Relaxed structures: Co2AlGe

One point defect at a time was put into Co2AlGe: Al vacancy; Al-on-Co antisite; Ge vacancy. The perfect cell has 32 atoms. Its lattice was held, and the atoms relaxed.

Co2AlGe (P4/mmm), relaxed in r2SCAN+rVV10:
{"group": "P4/mmm", "cell": {"a": 3.811, "c": 3.124}, "sites": [["Al", "1a", 0, 0, 0], ["Co", "2e", 0, 0.5, 0.5], ["Ge", "1c", 0.5, 0.5, 0]]}

A neutral Al vacancy in Co2AlGe (P4/mmm), 32-atom cell, relaxed in r2SCAN:
{"group": "I4/mmm", "cell": {"a": 7.636, "c": 12.542}, "sites": [["Al", "2b", 0, 0, 0.5], ["Al", "4c", 0, 0.5, 0], ["Al", "4d", 0, 0.5, 0.25], ["Al", "4e", 0, 0, 0.2506], ["Co", "16n", 0, 0.2498, 0.3774], ["Co", "16n", 0, 0.2505, 0.1267], ["Ge", "8f", 0.25, 0.25, 0.25], ["Ge", "8h", 0.2398, 0.2398, 0]]}

A neutral Al vacancy in Co2AlGe (P4/mmm), 32-atom cell, relaxed in PBEsol:
{"group": "I4/mmm", "cell": {"a": 7.663, "c": 12.415}, "sites": [["Al", "2b", 0, 0, 0.5], ["Al", "4c", 0, 0.5, 0], ["Al", "4d", 0, 0.5, 0.25], ["Al", "4e", 0, 0, 0.2504], ["Co", "16n", 0, 0.2498, 0.3774], ["Co", "16n", 0, 0.2502, 0.1266], ["Ge", "8f", 0.25, 0.25, 0.25], ["Ge", "8h", 0.2397, 0.2397, 0]]}

A neutral Al vacancy in Co2AlGe (P4/mmm), 32-atom cell, relaxed in r2SCAN+rVV10:
{"group": "I4/mmm", "cell": {"a": 7.622, "c": 12.497}, "sites": [["Al", "2b", 0, 0, 0.5], ["Al", "4c", 0, 0.5, 0], ["Al", "4d", 0, 0.5, 0.25], ["Al", "4e", 0, 0, 0.2505], ["Co", "16n", 0, 0.2498, 0.3773], ["Co", "16n", 0, 0.2502, 0.1265], ["Ge", "8f", 0.25, 0.25, 0.25], ["Ge", "8h", 0.24, 0.24, 0]]}

A neutral Al-on-Co antisite in Co2AlGe (P4/mmm), 32-atom cell, relaxed in r2SCAN:
{"group": "Immm", "cell": {"a": 7.636, "b": 7.636, "c": 12.542}, "sites": [["Al", "2a", 0, 0, 0], ["Al", "8m", 0.2417, 0.5, 0.3686], ["Al", "8m", 0.2483, 0, 0.3765], ["Co", "2b", 0, 0.5, 0.5], ["Co", "2c", 0, 0, 0.5], ["Co", "2d", 0, 0.5, 0], ["Co", "4i", 0, 0, 0.2494], ["Co", "4j", 0, 0.5, 0.2491], ["Co", "8k", 0.25, 0.25, 0.25], ["Co", "8n", 0.2437, 0.2433, 0], ["Ge", "8l", 0, 0.2478, 0.3767], ["Ge", "8l", 0, 0.2572, 0.1305]]}

A neutral Al-on-Co antisite in Co2AlGe (P4/mmm), 32-atom cell, relaxed in PBEsol:
{"group": "Immm", "cell": {"a": 7.663, "b": 7.663, "c": 12.415}, "sites": [["Al", "2a", 0, 0, 0], ["Al", "8m", 0.2414, 0.5, 0.3686], ["Al", "8m", 0.2481, 0, 0.3765], ["Co", "2b", 0, 0.5, 0.5], ["Co", "2c", 0, 0, 0.5], ["Co", "2d", 0, 0.5, 0], ["Co", "4i", 0, 0, 0.2486], ["Co", "4j", 0, 0.5, 0.2491], ["Co", "8k", 0.25, 0.25, 0.25], ["Co", "8n", 0.2436, 0.2434, 0], ["Ge", "8l", 0, 0.2477, 0.3767], ["Ge", "8l", 0, 0.2575, 0.1307]]}

A neutral Al-on-Co antisite in Co2AlGe (P4/mmm), 32-atom cell, relaxed in r2SCAN+rVV10:
{"group": "Immm", "cell": {"a": 7.622, "b": 7.622, "c": 12.497}, "sites": [["Al", "2b", 0, 0.5, 0.5], ["Al", "8m", 0.2417, 0, 0.1313], ["Al", "8m", 0.2483, 0.5, 0.1235], ["Co", "2a", 0, 0, 0], ["Co", "2c", 0, 0, 0.5], ["Co", "2d", 0, 0.5, 0], ["Co", "4i", 0, 0, 0.2508], ["Co", "4j", 0, 0.5, 0.2508], ["Co", "8k", 0.25, 0.25, 0.25], ["Co", "8n", 0.2439, 0.2564, 0.5], ["Ge", "8l", 0, 0.2428, 0.3695], ["Ge", "8l", 0, 0.2522, 0.1233]]}

A neutral Ge vacancy in Co2AlGe (P4/mmm), 32-atom cell, relaxed in r2SCAN:
{"group": "I4/mmm", "cell": {"a": 7.636, "c": 12.542}, "sites": [["Al", "8f", 0.25, 0.25, 0.25], ["Al", "8h", 0.2399, 0.2399, 0.5], ["Co", "16n", 0, 0.2471, 0.124], ["Co", "16n", 0, 0.2559, 0.3727], ["Ge", "2a", 0, 0, 0], ["Ge", "4c", 0, 0.5, 0], ["Ge", "4d", 0, 0.5, 0.25], ["Ge", "4e", 0, 0, 0.2582]]}

A neutral Ge vacancy in Co2AlGe (P4/mmm), 32-atom cell, relaxed in PBEsol:
{"group": "I4/mmm", "cell": {"a": 7.663, "c": 12.415}, "sites": [["Al", "8f", 0.25, 0.25, 0.25], ["Al", "8h", 0.2389, 0.2389, 0.5], ["Co", "16n", 0, 0.247, 0.1235], ["Co", "16n", 0, 0.256, 0.3719], ["Ge", "2a", 0, 0, 0], ["Ge", "4c", 0, 0.5, 0], ["Ge", "4d", 0, 0.5, 0.25], ["Ge", "4e", 0, 0, 0.2579]]}

A neutral Ge vacancy in Co2AlGe (P4/mmm), 32-atom cell, relaxed in r2SCAN+rVV10:
{"group": "I4/mmm", "cell": {"a": 7.622, "c": 12.497}, "sites": [["Al", "8f", 0.25, 0.25, 0.25], ["Al", "8h", 0.24, 0.24, 0], ["Co", "16n", 0, 0.2472, 0.376], ["Co", "16n", 0, 0.2556, 0.1272], ["Ge", "2b", 0, 0, 0.5], ["Ge", "4c", 0, 0.5, 0], ["Ge", "4d", 0, 0.5, 0.25], ["Ge", "4e", 0, 0, 0.242]]}
